Crystal record: Rh11PdNi2B6 (Cm)

The starting structure is that of FeRh6B3 (Cm), with Fe replaced by Ni, and the Rh on one of its sites replaced by Pd.

Method
VASP relaxed the atoms and the lattice in PBE, with PBE PAW potentials (B, Ni_pv, Rh_pv, Pd), a 520 eV cutoff, Gaussian smearing of 0.1 eV and 4×4×6 k-points along the computed cell's own vectors. The spins are collinear and spin–orbit coupling is left out, so no moment has an orbital part. An atom's moment is the part within a sphere round it, so the atoms' moments needn't add up to the cell's.

Computing times, on virtual CPUs of a shared Intel Xeon server
Method | k-points | Work | Runs | Total CPU time
PBE (VASP) | 4×4×6 | 1 cell of 20 atoms, relaxed | 4 | 3.1 h
A total includes any relaxation, mostly from another method's geometry, and further runs for band edges, spin states, other properties or references, whose cells and meshes can differ.

The PBE formation energy is against the pure elements, each relaxed by the same method, and has no fitted corrections. In a test on known compounds, such values lay typically 0.05 eV per atom from measured enthalpies, and over 0.18 in one case of ten. It doesn't show whether the crystal is stable against other compounds.

Structure
The crystal is monoclinic, Cm (No. 8), with a = 13.014 Å, b = 7.540 Å, c = 4.689 Å, β = 90.1°. These and the sites are of the conventional cell, and the computed one has 20 atoms.

Element | Site | Position | Spin moment in PBE (μB)
B | 4b | 0.0984, 0.2790, 0.2159 | 0.00
B | 2a | 0.8118, 0, 0.2185 | 0.00
B | 4b | 0.4047, 0.2186, 0.7205 | 0.00
B | 2a | 0.1871, 0, 0.7074 | 0.00
Ni | 4b | 0.2287, 0.3262, 0.9761 | 0.00
Rh | 4b | 0.0623, 0.1878, 0.6322 | 0.00
Rh | 2a | 0.8727, 0, 0.6413 | 0.00
Rh | 4b | 0.4375, 0.3158, 0.1321 | 0.00
Rh | 2a | 0.1270, 0, 0.1210 | 0.00
Rh | 2a | 0.6659, 0, 0.4657 | 0.00
Rh | 2a | 0.4563, 0, 0.4788 | 0.00
Rh | 4b | 0.2685, 0.1923, 0.4742 | 0.00
Rh | 2a | 0.5482, 0, 0.9775 | 0.00
Pd | 2a | 0.3315, 0, 0.9634 | 0.00

Results
Net spin moment of the 20-atom cell: PBE gives 0.00 μB
Formation energy: PBE gives −0.245 eV/atom
Volume: PBE gives 11.50 Å³ per atom

In PBE the state given has no atom with a moment of 0.1 μB or more, and no gap or one of under 0.1 eV. Its spins started with sizes of 1.5 μB on Ni. The crystal was first relaxed from a start with parallel spins, and one other pattern of signs was then tried at that geometry. That ended with much the same moments as the first. An order that wasn't tried may lie lower. The relaxation kept the symmetry of the atoms and their starting spins. Any distortions of under 0.02 Å were then averaged out.